Relaxed structures: Sn3N4

In Sn3N4, a fraction x of the Sn atoms was replaced by Ge. Every composition used one cell of 14 atoms with 6 of these sites, and the atoms and the lattice relaxed.

Sn3N4 (P63/m), relaxed in LDA (CP2K):
{"group": "P6_3/m", "cell": {"a": 8.715, "c": 3.378}, "sites": [["N", "2d", "1/3", "2/3", 0.75], ["N", "6h", 0.0156, 0.3305, 0.25], ["Sn", "6h", 0.1586, 0.4077, 0.75]]}

Sn2GeN4 (P21/m), relaxed in PBEsol (our DFT code):
{"group": "P2_1/m", "cell": {"a": 8.523, "b": 3.31, "c": 8.609, "beta": 119.06}, "sites": [["Ge", "2e", 0.4115, 0.75, 0.2433], ["N", "2e", 0.015, 0.75, 0.3272], ["N", "2e", 0.3241, 0.75, 0.0001], ["N", "2e", 0.3404, 0.25, 0.299], ["N", "2e", 0.345, 0.25, 0.6696], ["Sn", "2e", 0.1696, 0.25, 0.4051], ["Sn", "2e", 0.2546, 0.25, 0.8481]]}
